AlB3N3Sb (Pmm2)

AlB3N3Sb was built from AlB3N3P (Pmm2; itself made from BN by substitution) by replacing P by Sb.

Structure relaxed by PBE+D3(BJ) in the program VASP.

Computing times, on virtual CPUs of a shared server
Method | k-points | One run
PBE+D3(BJ) (VASP) | 15×6×6 | 3 min on 1 CPU
r2SCAN+D3(BJ) (VASP) | 15×6×6 | 5.7 min on 2 CPUs
One run is the wall time to compute the 8-atom cell from scratch, at fixed geometry with those k-points, plus any analysis of its bands, orbitals and charges, which differs between methods.

An atom moved by 1.0 Å as the cell relaxed, so its bonds may not be those that it was built with. The cell's proportions changed by 27% as it relaxed. A machine-learned potential finds that this structure, once disturbed, distorts and gains at least 125 meV per atom. The density of states is a broadened average over interpolated bands, and can be 20% or more from the value at the Fermi level itself.

The crystal is orthorhombic, Pmm2 (No. 25), with a = 2.627 Å, b = 6.711 Å, c = 8.196 Å. Its sites are B 1b (0, 1/2, 0.092), 1d (1/2, 1/2, 0.525), 1c (1/2, 0, 0.467); N 1b (0, 1/2, 0.522), 1a (0, 0, 0.390), 1d (1/2, 1/2, 0.094); Al 1a (0, 0, 0.158); Sb 1c (1/2, 0, 0.753).

Property | PBE+D3(BJ)
Formation energy (eV/atom) | −0.135
Volume per atom (Å³) | 18.06
Density of states at E_F (states/eV per atom) | 0.20

It has no band gap in PBE+D3(BJ). With 20×8×8 k-points in place of 15×6×6, PBE+D3(BJ) gives a density of states at E_F of 0.15 states/eV per atom.